Relaxed structures from a DFT study of Hf on Y's site in Y3Al5O12 (Ia-3d)

They can include metastable forms and reference structures, such as a clean host or a free molecule. Learned potentials proposed many of the starting structures, and made any amorphous part.

A periodic cell (Al20HfO48Y11, charge +1), relaxed in r2SCAN:
80
Lattice="6.0052 6.0052 -6.0052 6.0052 6.0052 6.0052 6.0052 -6.0052 -6.0052" pbc="T T T"
O 11.764 0.55 -10.172
Al 10.533 0 -9.011
Al 9.018 3 -9.005
Al 15.002 3 -9.003
O 13.209 2.285 -8.641
O 9.4 1.209 -8.406
Al 12.01 2.978 -7.509
O 8.41 3.38 -7.214
O 7.785 -0.367 -6.61
O 6.613 -4.225 -6.368
O 11.413 1.776 -6.367
O 12.611 4.208 -6.386
Al 9.003 -1.5 -6.003
Y 9.006 1.502 -6.008
Al 9.011 4.503 -5.984
Y 15.011 4.503 -6.007
Al 6.018 5.996 -6.007
Al 12.003 5.999 -6.006
O 6.606 1.797 -5.629
O 10.233 -0.371 -5.424
O 13.79 6.371 -5.407
O 7.813 5.634 -5.29
O 8.405 -2.644 -4.787
O 14.415 2.623 -4.803
O 9.609 3.361 -4.782
Y 6.013 -2.987 -4.512
Al 6.005 3.027 -4.507
Y 12.015 3.002 -4.509
O 6.369 -0.611 -4.225
O 12.399 0.593 -4.232
O 11.621 5.4 -4.215
O 8.623 1.225 -3.6
O 15.406 4.795 -3.611
O 9.257 7.165 -3.555
O 4.808 2.403 -3.37
O 7.202 3.723 -3.373
O 13.236 8.405 -3.372
Y 4.505 -0.001 -3.006
Al 7.496 -0.001 -3.006
Y 10.51 0 -3.006
Al 3.013 3.004 -3.012
Al 8.999 3.003 -3.013
Hf 7.509 6.003 -3.005
Al 10.488 6.004 -3.005
Y 13.513 6.005 -3.006
O 4.808 -2.405 -2.641
O 10.789 2.417 -2.636
O 13.236 3.604 -2.64
O 9.259 4.84 -2.454
O 8.624 -1.225 -2.411
O 2.642 1.219 -2.396
O 6.369 0.609 -1.786
O 5.757 5.453 -1.842
O 11.621 6.609 -1.796
Y 6.011 2.983 -1.497
Al 12.018 2.997 -1.507
Y 12.015 9.006 -1.504
O 8.404 2.642 -1.225
O 3.624 3.387 -1.218
O 9.609 8.649 -1.228
O 7.815 6.373 -0.726
O 4.203 -0.365 -0.602
O 10.233 0.37 -0.586
O 11.391 4.217 -0.389
Y 2.998 1.506 -0.019
Al 9.003 1.499 -0.007
Y 9.005 4.496 0.015
Al 6.016 6.012 -0.005
Al 12.003 6.01 -0.005
Al 9.011 7.506 -0.029
O 5.385 1.787 0.383
O 6.613 4.224 0.357
O 11.413 10.233 0.355
O 10.208 6.369 0.596
O 9.63 2.616 1.213
Al 6.013 3.006 1.501
O 8.647 4.785 2.39
O 4.783 3.586 2.63
Al 7.519 6.004 2.999
O 6.392 5.41 4.224

A periodic cell (Al20HfO48Y11, charge -1), relaxed in r2SCAN:
80
Lattice="6.0052 6.0052 -6.0052 6.0052 6.0052 6.0052 6.0052 -6.0052 -6.0052" pbc="T T T"
O 11.68 0.542 -10.2
Al 10.509 -0.001 -9.011
O 13.232 2.339 -8.586
O 9.379 1.216 -8.415
Al 12.009 2.991 -7.495
O 8.415 3.369 -7.225
O 7.793 -0.369 -6.611
O 6.605 -4.246 -6.404
O 11.394 1.789 -6.361
O 12.607 4.219 -6.373
Al 9.01 -1.497 -6.001
Al 12.021 0.018 -6.016
Y 9.005 1.498 -6.01
Al 9.012 4.494 -5.999
Y 15.013 4.509 -6.005
Al 6.015 5.986 -6
O 6.602 1.784 -5.644
O 10.233 -0.366 -5.412
O 13.798 6.373 -5.408
O 7.787 5.584 -5.344
O 8.414 -2.608 -4.765
O 14.419 2.636 -4.791
O 9.626 3.36 -4.797
Y 6.047 -3.062 -4.5
Al 6.004 3.012 -4.521
Y 12.013 3.005 -4.502
O 6.379 -0.599 -4.225
O 12.394 0.607 -4.223
O 11.639 5.41 -4.223
O 8.631 1.216 -3.615
O 15.384 4.788 -3.601
O 9.338 7.193 -3.552
O 4.803 2.411 -3.381
O 7.229 3.666 -3.432
O 13.227 8.406 -3.373
Y 4.505 -0.001 -3.008
Al 7.502 -0.001 -3.006
Y 10.512 -0.001 -3.005
Al 3.016 2.996 -2.991
Al 9.002 3.01 -3.026
Hf 7.507 5.998 -2.997
Al 10.51 6.005 -3.006
Y 13.511 6.004 -3.007
Al 8.998 8.997 -2.987
O 4.802 -2.413 -2.63
O 10.79 2.405 -2.64
O 13.228 3.601 -2.637
O 9.344 4.812 -2.459
O 8.63 -1.219 -2.396
O 2.635 1.218 -2.405
O 6.38 0.596 -1.787
O 5.67 5.46 -1.813
O 11.64 6.599 -1.789
Al 12.011 2.995 -1.507
Y 6.051 3.065 -1.515
Y 12.015 9.004 -1.508
O 8.415 2.603 -1.249
O 3.599 3.385 -1.209
O 9.626 8.652 -1.216
O 7.788 6.429 -0.666
O 4.21 -0.373 -0.597
O 10.233 0.365 -0.598
O 11.413 4.21 -0.387
Y 8.966 4.513 -0.065
Al 5.996 0.015 -0.008
Al 9.011 1.497 -0.01
Al 12.002 5.989 0.001
Al 9.014 7.518 -0.013
Y 2.964 1.489 0.058
O 5.408 1.795 0.38
O 6.602 4.244 0.394
O 11.396 10.219 0.351
O 10.215 6.378 0.59
O 9.606 2.618 1.205
Al 6.005 3.008 1.503
O 8.641 4.785 2.4
O 4.782 3.598 2.635
Al 9.019 3.007 2.985
Al 7.518 6.004 3
O 6.388 5.398 4.217

A periodic cell (Al20HfO48Y11, atomic moments summing to 0.7 μB), relaxed in r2SCAN:
80
Lattice="6.0052 6.0052 -6.0052 6.0052 6.0052 6.0052 6.0052 -6.0052 -6.0052" pbc="T T T"
O 11.696 0.551 -10.194
Al 10.513 0 -9.011
O 13.221 2.332 -8.606
O 9.38 1.214 -8.413
Al 12.006 2.99 -7.5
O 8.41 3.369 -7.221
O 7.793 -0.374 -6.609
O 6.611 -4.238 -6.379
O 11.397 1.79 -6.359
O 12.611 4.215 -6.376
Al 9.008 -1.506 -6
Al 12.018 0.017 -6.016
Y 9.006 1.494 -6.012
Al 9.015 4.494 -5.996
Y 15.015 4.507 -6.005
Al 6.014 5.987 -5.999
O 6.607 1.788 -5.639
O 10.229 -0.371 -5.413
O 13.799 6.377 -5.409
O 7.799 5.599 -5.337
O 8.406 -2.632 -4.774
O 14.416 2.634 -4.795
O 9.624 3.354 -4.797
Y 6.029 -3.042 -4.498
Al 6.001 3.014 -4.516
Y 12.016 3.006 -4.5
O 6.373 -0.609 -4.221
O 12.39 0.603 -4.224
O 11.64 5.407 -4.221
O 8.632 1.218 -3.61
O 15.385 4.79 -3.605
O 9.326 7.188 -3.559
O 4.8 2.405 -3.373
O 7.218 3.673 -3.413
O 13.226 8.407 -3.378
Y 4.503 0 -3.008
Al 7.502 0 -3.006
Y 10.51 -0.002 -3.005
Al 3.009 2.999 -2.997
Al 9.004 3.01 -3.023
Hf 7.51 5.999 -3
Al 10.508 6.004 -3.005
Y 13.513 6.002 -3.005
Al 9.002 8.997 -2.988
O 4.801 -2.407 -2.638
O 10.793 2.407 -2.636
O 13.227 3.602 -2.632
O 9.329 4.817 -2.453
O 8.631 -1.221 -2.402
O 2.638 1.215 -2.396
O 6.373 0.607 -1.791
O 5.687 5.454 -1.819
O 11.641 6.604 -1.792
Y 6.031 3.043 -1.52
Al 12.013 2.993 -1.499
Y 12.012 9.004 -1.505
O 8.406 2.63 -1.237
O 3.61 3.374 -1.21
O 9.622 8.653 -1.216
O 7.797 6.412 -0.675
O 4.21 -0.369 -0.601
O 10.23 0.368 -0.596
O 11.406 4.209 -0.376
Al 6.001 0.008 -0.007
Y 2.98 1.488 0.035
Al 9.009 1.505 -0.012
Y 8.987 4.521 -0.043
Al 12.006 5.996 0
Al 9.015 7.514 -0.015
O 5.4 1.795 0.368
O 6.61 4.236 0.369
O 11.398 10.22 0.351
O 10.216 6.373 0.595
O 9.614 2.63 1.203
Al 6.007 3.01 1.493
O 8.642 4.788 2.391
O 4.787 3.595 2.631
Al 9.015 3.006 2.991
Al 7.516 6.005 3
O 6.386 5.401 4.219

A periodic cell (Al40HfO96Y23, charge +1), relaxed in r2SCAN:
160
Lattice="0 0 -12.0104 0 12.0104 0 12.0104 0 0" pbc="T T T"
Al 9.002 1.499 -12.002
Al 3.001 4.503 -11.998
Al 6.005 6.004 -12.008
Al 3.001 10.507 -11.987
Al 0.011 12.001 -12.008
Al 5.995 12.007 -12.008
O 11.413 10.232 -11.651
O 5.378 1.779 -11.624
O 6.609 4.213 -11.636
O 0.61 7.802 -11.627
O 7.783 0.366 -11.4
O 4.214 5.635 -11.39
O 10.227 6.372 -11.405
O 1.805 11.638 -11.289
O 9.635 2.616 -10.786
O 2.394 3.358 -10.784
O 8.414 8.643 -10.796
O 3.6 9.367 -10.787
Y 0.006 3.022 -10.512
Al 6.011 2.995 -10.506
Al 0.002 9.032 -10.511
Y 6.01 9 -10.511
O 11.762 0.549 -10.169
O 0.368 5.392 -10.224
O 6.37 6.614 -10.216
O 5.611 11.405 -10.216
O 3.251 1.161 -9.557
O 8.646 4.787 -9.611
O 2.613 7.235 -9.6
O 9.402 10.802 -9.613
O 7.229 2.392 -9.374
O 4.778 3.57 -9.378
O 10.815 8.409 -9.375
O 1.197 9.731 -9.38
Hf 1.501 -0.001 -9.008
Al 4.482 0 -9.008
Y 7.506 0 -9.009
Al 10.531 0 -9.008
Al 2.991 3 -8.998
Al 9.018 3.001 -9.004
Al 1.492 6.005 -9.008
Y 4.5 6.006 -9.008
Al 7.511 6.005 -9.008
Y 10.51 6.006 -9.007
Al 2.992 9.01 -9.018
Al 9.018 9.01 -9.011
O 1.198 2.282 -8.636
O 10.815 3.603 -8.64
O 4.778 8.44 -8.637
O 7.23 9.619 -8.642
O 3.252 10.849 -8.459
O 9.402 1.209 -8.404
O 2.613 4.776 -8.415
O 8.646 7.224 -8.404
O 5.611 0.605 -7.8
O 6.37 5.397 -7.8
O 0.368 6.62 -7.792
O 11.761 11.461 -7.846
Al 0.002 2.98 -7.504
Y 6.01 3.01 -7.505
Y 0.006 8.989 -7.503
Al 6.011 9.016 -7.509
O 3.6 2.644 -7.229
O 8.414 3.368 -7.219
O 2.394 8.653 -7.232
O 9.634 9.395 -7.229
O 1.805 0.372 -6.728
O 10.227 5.639 -6.61
O 4.214 6.376 -6.626
O 7.784 11.645 -6.617
O 11.413 1.779 -6.365
O 0.61 4.209 -6.388
O 6.609 7.797 -6.38
O 5.378 10.232 -6.392
Al 0.01 0.01 -6.008
Al 5.995 0.003 -6.007
Al 3 1.503 -6.029
Y 9.002 1.503 -5.998
Y 3.004 4.505 -5.997
Al 9.013 4.506 -6.003
Al 0.001 6.003 -6.006
Al 6.005 6.007 -6.007
Al 3.001 7.508 -6.017
Y 9.009 7.51 -6.004
Y 2.997 10.506 -5.986
Al 9.002 10.512 -6.013
O 0.609 10.235 -5.65
O 6.599 1.788 -5.64
O 5.397 4.22 -5.637
O 11.411 7.801 -5.636
O 4.198 0.368 -5.405
O 7.794 5.639 -5.405
O 1.787 6.376 -5.409
O 10.235 11.64 -5.437
O 2.392 2.619 -4.799
O 9.616 3.371 -4.788
O 3.602 8.639 -4.799
O 8.404 9.383 -4.794
Al 6 3.005 -4.502
Y 12.009 3.011 -4.503
Al 0.002 9.02 -4.505
Y 6.003 9.007 -4.507
O 0.39 0.593 -4.232
O 11.646 5.399 -4.219
O 5.633 6.611 -4.22
O 6.367 11.408 -4.221
O 8.643 1.208 -3.611
O 3.367 4.788 -3.609
O 9.38 7.223 -3.609
O 2.634 10.794 -3.616
O 4.786 2.398 -3.369
O 7.219 3.602 -3.369
O 1.215 8.411 -3.373
O 10.799 9.629 -3.373
Al 1.51 0 -3.003
Y 4.503 0 -3.002
Al 7.502 0 -3.003
Y 10.513 0 -3.002
Al 3.002 3.002 -3.004
Al 9.008 3.001 -3.001
Y 1.501 6.005 -3.003
Al 4.502 6.005 -3.003
Y 7.506 6.005 -3.003
Al 10.511 6.006 -3.002
Al 3.002 9.008 -3.001
Al 9.008 9.01 -3.004
O 10.799 2.382 -2.632
O 1.216 3.599 -2.632
O 7.219 8.408 -2.636
O 4.786 9.613 -2.636
O 2.634 1.216 -2.388
O 9.38 4.788 -2.397
O 3.367 7.222 -2.397
O 8.643 10.802 -2.394
O 6.367 0.604 -1.784
O 5.633 5.399 -1.785
O 11.646 6.611 -1.786
O 0.389 11.418 -1.773
Al 0.002 2.991 -1.5
Y 6.004 3.004 -1.498
Y -0.001 9 -1.503
Al 6 9.005 -1.503
O 8.405 2.628 -1.211
O 3.602 3.372 -1.207
O 9.616 8.639 -1.217
O 2.392 9.391 -1.206
O 10.235 0.371 -0.567
O 1.787 5.635 -0.597
O 7.794 6.372 -0.6
O 4.199 11.643 -0.599
O 0.608 1.776 -0.354
O 11.411 4.209 -0.369
O 5.397 7.791 -0.369
O 6.599 10.222 -0.365
Y 2.996 1.505 -0.018
Y 9.009 4.501 -0.001
Al 0.001 6.007 0.001
Y 3.004 7.505 -0.008
Al 9.013 7.505 -0.002
Y 9.003 10.508 -0.008

A periodic cell (Al20HfO48Y11, charge +1), relaxed in HSE06:
80
Lattice="6.0052 6.0052 -6.0052 6.0052 6.0052 6.0052 6.0052 -6.0052 -6.0052" pbc="T T T"
O 11.748 0.551 -10.177
Al 10.522 -0.001 -9.011
Al 9.017 3.002 -9.006
Al 15.007 3.005 -9.001
O 13.207 2.296 -8.645
O 9.391 1.208 -8.405
Al 12.008 2.978 -7.508
O 8.411 3.376 -7.211
O 7.789 -0.365 -6.608
O 6.612 -4.223 -6.364
O 11.411 1.781 -6.362
O 12.61 4.204 -6.383
Al 9.003 -1.502 -6.003
Al 12.017 0.008 -6.005
Y 9.003 1.5 -6.01
Al 9.013 4.501 -5.984
Y 15.011 4.503 -6.007
Al 6.013 5.995 -6.011
Al 12.005 6 -6.008
O 6.605 1.8 -5.633
O 10.226 -0.367 -5.421
O 13.794 6.369 -5.407
O 7.815 5.638 -5.301
O 8.404 -2.647 -4.787
O 14.416 2.627 -4.806
O 9.611 3.355 -4.787
Y 6.011 -2.984 -4.515
Al 6.003 3.027 -4.508
Y 12.019 3.003 -4.506
O 6.367 -0.61 -4.22
O 12.392 0.595 -4.225
O 11.63 5.399 -4.215
O 8.63 1.218 -3.602
O 15.396 4.796 -3.611
O 9.273 7.17 -3.557
O 4.81 2.403 -3.366
O 7.202 3.712 -3.373
O 13.231 8.406 -3.369
Y 4.505 0 -3.005
Al 7.498 0 -3.005
Y 10.511 -0.002 -3.004
Al 3.012 3.002 -3.011
Al 9.004 2.999 -3.015
Hf 7.507 6.002 -3.004
Al 10.5 6.004 -3.006
Y 13.513 6.003 -3.005
O 4.81 -2.405 -2.645
O 10.796 2.414 -2.639
O 13.232 3.603 -2.641
O 9.276 4.836 -2.456
O 8.629 -1.219 -2.41
O 2.644 1.214 -2.396
O 6.366 0.61 -1.791
O 5.74 5.454 -1.837
O 11.63 6.61 -1.797
Y 6.012 2.983 -1.498
Al 12.019 2.997 -1.504
Y 12.015 9.007 -1.503
O 8.405 2.645 -1.224
O 3.624 3.384 -1.216
O 9.61 8.652 -1.224
O 7.815 6.371 -0.714
O 4.201 -0.362 -0.601
O 10.227 0.366 -0.588
O 11.392 4.214 -0.384
Y 2.999 1.509 -0.025
Al 9.002 1.5 -0.008
Y 9.003 4.495 0.016
Al 12.004 6.009 -0.003
Al 9.013 7.507 -0.028
O 5.387 1.79 0.378
O 6.611 4.222 0.353
O 11.411 10.229 0.351
O 10.205 6.364 0.596
O 9.629 2.621 1.209
Al 6.014 3.007 1.499
O 8.65 4.789 2.389
O 4.79 3.588 2.633
Al 7.518 6.004 2.999
O 6.387 5.409 4.219

A periodic cell (Al20HfO48Y11, charge -1), relaxed in HSE06:
80
Lattice="6.0052 6.0052 -6.0052 6.0052 6.0052 6.0052 6.0052 -6.0052 -6.0052" pbc="T T T"
O 11.664 0.549 -10.203
Al 10.502 0.003 -9.012
O 13.23 2.357 -8.586
O 9.368 1.215 -8.419
Al 12.008 2.997 -7.494
O 8.412 3.361 -7.224
O 7.802 -0.366 -6.61
O 6.608 -4.244 -6.394
O 11.388 1.796 -6.358
O 12.609 4.218 -6.366
Al 9.01 -1.505 -6
Al 12.017 0.022 -6.015
Y 9.004 1.499 -6.014
Al 9.013 4.489 -6.004
Y 15.01 4.505 -6.004
Al 6.016 5.983 -5.997
O 6.603 1.784 -5.653
O 10.224 -0.363 -5.406
O 7.791 5.582 -5.363
O 13.808 6.369 -5.408
O 8.407 -2.617 -4.766
O 14.419 2.645 -4.79
O 9.632 3.354 -4.803
Y 6.048 -3.075 -4.492
Al 6.003 3.004 -4.525
Y 12.017 3.008 -4.506
O 6.374 -0.594 -4.219
O 12.381 0.614 -4.214
O 11.652 5.414 -4.221
O 8.641 1.208 -3.621
O 15.376 4.792 -3.599
O 9.356 7.197 -3.557
O 4.808 2.416 -3.373
O 7.231 3.646 -3.442
O 13.217 8.406 -3.37
Y 4.508 0 -3.009
Al 7.504 -0.002 -3.006
Y 10.51 -0.003 -3.005
Al 3.015 2.995 -2.984
Al 9.004 3.008 -3.029
Hf 7.508 5.981 -2.98
Al 10.518 6.006 -3.008
Y 13.514 6.005 -3.007
Al 8.998 8.995 -2.983
O 4.805 -2.415 -2.637
O 10.798 2.399 -2.645
O 13.22 3.602 -2.642
O 9.371 4.803 -2.456
O 8.64 -1.212 -2.393
O 2.64 1.211 -2.411
O 6.374 0.591 -1.795
O 5.644 5.456 -1.805
O 11.651 6.597 -1.794
Al 12.011 2.994 -1.503
Y 6.069 3.093 -1.517
Y 12.016 9.002 -1.507
O 8.413 2.604 -1.25
O 3.593 3.373 -1.204
O 9.63 8.655 -1.21
O 4.205 -0.365 -0.591
O 10.229 0.361 -0.601
O 7.785 6.439 -0.646
O 11.422 4.202 -0.376
Y 8.947 4.516 -0.094
Al 6 0.022 -0.013
Al 9.013 1.502 -0.009
Al 12.002 5.982 0.002
Al 9.014 7.522 -0.005
Y 2.962 1.49 0.073
O 11.391 10.214 0.348
O 5.414 1.801 0.369
O 6.603 4.248 0.395
O 10.21 6.37 0.584
O 9.601 2.63 1.198
Al 6.002 3.008 1.497
O 8.645 4.794 2.408
O 4.787 3.599 2.64
Al 9.016 3.011 2.977
Al 7.513 6.005 3
O 6.377 5.393 4.211

A periodic cell (Al20HfO48Y11, net moment 1 μB), relaxed in HSE06:
80
Lattice="6.0052 6.0052 -6.0052 6.0052 6.0052 6.0052 6.0052 -6.0052 -6.0052" pbc="T T T"
O 11.686 0.558 -10.197
Al 10.509 0 -9.011
O 13.221 2.343 -8.613
O 9.376 1.212 -8.414
Al 12.009 2.991 -7.5
O 8.41 3.366 -7.219
O 7.796 -0.369 -6.608
O 6.611 -4.231 -6.376
O 11.399 1.79 -6.361
O 12.611 4.213 -6.372
Al 9.008 -1.505 -6.002
Al 12.017 0.014 -6.014
Y 9.006 1.496 -6.011
Al 9.013 4.494 -5.998
Y 15.013 4.507 -6.005
Al 6.013 5.99 -6.002
O 6.606 1.79 -5.644
O 10.225 -0.368 -5.411
O 13.801 6.373 -5.409
O 7.8 5.606 -5.349
O 8.405 -2.636 -4.78
O 14.416 2.638 -4.797
O 9.622 3.355 -4.796
Y 6.03 -3.037 -4.5
Al 6.003 3.012 -4.517
Y 12.015 3.005 -4.502
O 6.37 -0.606 -4.218
O 12.384 0.603 -4.22
O 11.645 5.408 -4.218
O 8.638 1.214 -3.61
O 15.381 4.793 -3.604
O 9.336 7.191 -3.565
O 4.805 2.407 -3.37
O 7.217 3.662 -3.406
O 13.224 8.407 -3.374
Y 4.504 0 -3.007
Al 7.503 -0.001 -3.006
Y 10.51 -0.001 -3.005
Al 3.01 2.998 -2.996
Al 9.005 3.008 -3.02
Hf 7.508 5.999 -3
Al 10.512 6.005 -3.006
Y 13.514 6.003 -3.005
Al 9.003 9 -2.991
O 4.805 -2.409 -2.642
O 10.796 2.405 -2.639
O 13.225 3.602 -2.638
O 8.637 -1.215 -2.402
O 2.64 1.212 -2.4
O 9.339 4.815 -2.446
O 6.37 0.604 -1.794
O 5.677 5.445 -1.817
O 11.646 6.602 -1.794
Y 6.031 3.038 -1.515
Al 12.014 2.995 -1.501
Y 12.014 9.004 -1.507
O 8.405 2.634 -1.231
O 3.609 3.37 -1.207
O 9.621 8.654 -1.215
O 7.799 6.405 -0.663
O 4.206 -0.365 -0.598
O 10.226 0.365 -0.599
O 11.406 4.206 -0.372
Al 6.002 0.008 -0.007
Y 2.981 1.492 0.03
Al 9.008 1.503 -0.009
Y 8.986 4.515 -0.039
Al 12.006 5.995 0.001
Al 9.013 7.516 -0.013
O 5.401 1.798 0.365
O 6.611 4.23 0.365
O 11.4 10.219 0.35
O 10.211 6.369 0.592
O 9.614 2.634 1.201
Al 6.008 3.008 1.495
O 8.645 4.792 2.395
O 4.79 3.597 2.634
Al 9.014 3.006 2.99
Al 7.514 6.005 3
O 6.379 5.401 4.214

A periodic cell (Al20HfO48Y11, charge +1), relaxed in DD-RSH-CAM:
80
Lattice="6.0052 6.0052 -6.0052 6.0052 6.0052 6.0052 6.0052 -6.0052 -6.0052" pbc="T T T"
O 11.753 0.537 -10.173
Al 10.524 -0.001 -9.011
Al 9.016 3.002 -9.005
Al 15.007 3.005 -9.002
O 13.204 2.308 -8.648
O 9.39 1.205 -8.421
Al 12.008 2.976 -7.508
O 8.425 3.374 -7.207
O 7.792 -0.363 -6.593
O 6.598 -4.22 -6.36
O 11.426 1.781 -6.359
O 12.595 4.2 -6.38
Al 9.003 -1.504 -6.005
Y 9.002 1.501 -6.01
Al 9.014 4.5 -5.982
Y 15.011 4.501 -6.008
Al 6.014 5.996 -6.011
Al 12.005 5.999 -6.009
O 6.59 1.804 -5.635
O 10.223 -0.365 -5.438
O 13.798 6.366 -5.422
O 7.818 5.641 -5.312
O 8.418 -2.65 -4.791
O 14.431 2.629 -4.81
O 9.596 3.353 -4.787
Y 6.011 -2.98 -4.515
Al 6.002 3.029 -4.508
Y 12.019 3.003 -4.506
O 6.364 -0.596 -4.217
O 12.389 0.58 -4.224
O 11.63 5.414 -4.213
O 8.633 1.216 -3.586
O 15.395 4.799 -3.596
O 9.268 7.166 -3.542
O 4.813 2.42 -3.364
O 7.199 3.7 -3.37
O 13.228 8.421 -3.366
Y 4.506 0.001 -3.005
Al 7.498 0 -3.006
Y 10.513 -0.003 -3.004
Al 3.011 3.001 -3.011
Al 9.004 2.999 -3.013
Hf 7.506 6.002 -3.004
Al 10.499 6.004 -3.005
Y 13.512 6.003 -3.005
O 4.812 -2.421 -2.647
O 10.798 2.431 -2.641
O 13.229 3.588 -2.643
O 9.27 4.841 -2.471
O 8.632 -1.217 -2.426
O 2.647 1.211 -2.411
O 6.364 0.595 -1.793
O 5.745 5.469 -1.84
O 11.631 6.596 -1.799
Y 6.013 2.979 -1.498
Al 12.018 2.998 -1.503
Y 12.015 9.008 -1.503
O 8.419 2.648 -1.22
O 3.61 3.379 -1.214
O 9.595 8.655 -1.225
O 7.818 6.368 -0.702
O 4.198 -0.359 -0.585
O 10.224 0.364 -0.571
O 11.406 4.212 -0.379
Y 2.999 1.51 -0.029
Al 9.003 1.502 -0.006
Y 9.002 4.494 0.02
Al 6.012 6.012 0
Al 12.005 6.01 -0.002
Al 9.014 7.507 -0.03
O 6.597 4.218 0.35
O 11.426 10.229 0.349
O 5.402 1.792 0.374
O 10.203 6.362 0.58
O 9.614 2.625 1.208
Al 6.013 3.006 1.498
O 8.653 4.793 2.405
O 4.792 3.571 2.635
Al 7.517 6.004 2.999
O 6.385 5.425 4.218

A periodic cell (Al20HfO48Y11, net moment 1 μB), relaxed in DD-RSH-CAM:
80
Lattice="6.0052 6.0052 -6.0052 6.0052 6.0052 6.0052 6.0052 -6.0052 -6.0052" pbc="T T T"
O 11.685 0.547 -10.197
Al 10.512 0 -9.011
O 13.22 2.364 -8.615
O 9.375 1.209 -8.429
Al 12.009 2.993 -7.499
O 8.426 3.363 -7.217
O 7.801 -0.367 -6.594
O 6.599 -4.228 -6.371
O 11.414 1.793 -6.358
O 12.597 4.211 -6.369
Al 9.008 -1.506 -6.002
Al 6.004 -0.009 -6.005
Al 12.018 0.015 -6.015
Y 9.007 1.494 -6.012
Al 9.014 4.493 -5.999
Y 15.012 4.509 -6.004
Al 6.013 5.99 -6.002
O 6.592 1.794 -5.648
O 10.224 -0.366 -5.427
O 7.802 5.609 -5.371
O 13.806 6.372 -5.423
O 8.418 -2.641 -4.783
O 14.431 2.642 -4.8
O 9.608 3.352 -4.8
Y 6.028 -3.035 -4.498
Al 6.003 3.012 -4.519
Y 12.016 3.006 -4.503
O 6.369 -0.588 -4.215
O 12.38 0.589 -4.217
O 11.648 5.424 -4.215
O 8.641 1.212 -3.596
O 15.38 4.796 -3.588
O 9.338 7.191 -3.554
O 4.807 2.423 -3.368
O 7.215 3.64 -3.403
O 13.221 8.422 -3.372
Y 4.506 0 -3.006
Al 7.505 0 -3.006
Y 10.509 0 -3.007
Al 3.008 2.999 -2.997
Al 9.004 3.009 -3.021
Hf 7.51 6.004 -3.005
Al 10.51 6.005 -3.006
Y 13.516 6.004 -3.006
Al 9.004 9.001 -2.991
O 4.807 -2.424 -2.644
O 10.8 2.421 -2.641
O 13.222 3.588 -2.64
O 9.338 4.818 -2.458
O 8.642 -1.211 -2.415
O 2.644 1.209 -2.417
O 6.369 0.588 -1.796
O 5.679 5.458 -1.82
O 11.649 6.587 -1.797
Y 6.028 3.035 -1.515
Al 12.014 2.995 -1.5
Y 12.016 9.004 -1.508
O 8.418 2.641 -1.228
O 3.593 3.366 -1.205
O 9.608 8.658 -1.212
O 4.205 -0.362 -0.582
O 10.223 0.365 -0.585
O 7.802 6.402 -0.642
O 11.424 4.204 -0.367
Al 6.004 0.009 -0.007
Y 2.984 1.491 0.03
Al 9.008 1.506 -0.01
Y 8.99 4.515 -0.036
Al 9.014 7.517 -0.013
O 11.414 10.217 0.347
O 5.419 1.802 0.36
O 6.599 4.227 0.359
O 10.211 6.367 0.576
O 9.598 2.639 1.197
Al 6.009 3.01 1.494
O 8.649 4.795 2.411
O 4.795 3.584 2.635
Al 9.014 3.006 2.99
Al 7.513 6.005 2.999
O 6.375 5.416 4.21

A periodic cell (Al20HfO48Y11, charge -1), relaxed in HSE06:
80
Lattice="6.0052 6.0052 -6.0052 6.0052 6.0052 6.0052 6.0052 -6.0052 -6.0052" pbc="T T T"
O 11.723 0.538 -10.172
Al 10.505 0.02 -9.024
Al 14.981 2.974 -8.991
O 13.213 2.405 -8.618
O 9.366 1.223 -8.426
Al 12.004 3.003 -7.5
O 8.406 3.356 -7.217
O 7.799 -0.359 -6.614
O 6.611 -4.228 -6.37
O 11.383 1.798 -6.361
O 12.616 4.21 -6.362
Al 9.001 -1.503 -6
Al 11.998 0.02 -5.992
Y 9.002 1.498 -6.016
Al 9.017 4.494 -6.01
Y 15.015 4.508 -6.004
Al 6.041 5.984 -5.981
O 6.596 1.78 -5.653
O 10.212 -0.363 -5.389
O 7.809 5.611 -5.411
O 13.81 6.37 -5.407
O 8.406 -2.641 -4.783
O 14.426 2.646 -4.786
O 9.638 3.356 -4.805
Y 6.007 -3.028 -4.497
Al 5.999 3 -4.525
Y 12.02 3.01 -4.505
O 6.374 -0.605 -4.225
O 12.384 0.627 -4.216
O 11.655 5.42 -4.229
O 8.637 1.21 -3.634
O 15.381 4.803 -3.609
O 7.247 3.668 -3.472
O 9.297 7.166 -3.546
O 4.813 2.418 -3.371
O 13.216 8.406 -3.371
Y 4.505 0.012 -3.019
Al 7.505 -0.002 -3.008
Y 10.51 -0.006 -2.999
Al 3.025 3.007 -2.985
Al 9.024 2.986 -3.028
Al 10.516 6.018 -3.027
Y 13.513 6.008 -3.01
Hf 7.508 5.828 -2.829
O 4.793 -2.402 -2.637
O 10.81 2.383 -2.644
O 13.222 3.608 -2.647
O 9.408 4.782 -2.455
O 8.649 -1.204 -2.399
O 2.637 1.219 -2.401
O 6.375 0.574 -1.797
O 5.607 5.454 -1.783
O 11.644 6.608 -1.804
Al 12.021 2.994 -1.503
Y 6.128 3.134 -1.511
Y 12.012 9.004 -1.509
O 8.431 2.554 -1.265
O 3.579 3.379 -1.207
O 9.62 8.658 -1.207
O 7.769 6.471 -0.669
O 4.218 -0.369 -0.605
O 10.246 0.351 -0.578
O 11.436 4.207 -0.38
Y 8.889 4.509 -0.135
Al 6.009 0.022 -0.022
Y 3.004 1.489 0.022
Al 9.028 1.491 -0.003
Al 11.991 5.984 -0.008
Al 9.017 7.524 -0.001
O 11.401 10.21 0.346
O 5.403 1.799 0.372
O 6.585 4.263 0.445
O 10.203 6.369 0.581
O 9.613 2.627 1.2
Al 5.988 3.002 1.508
O 8.64 4.796 2.424
O 4.77 3.577 2.648
Al 9.007 3.021 2.977
Al 7.512 6.007 3.001
O 6.368 5.398 4.203
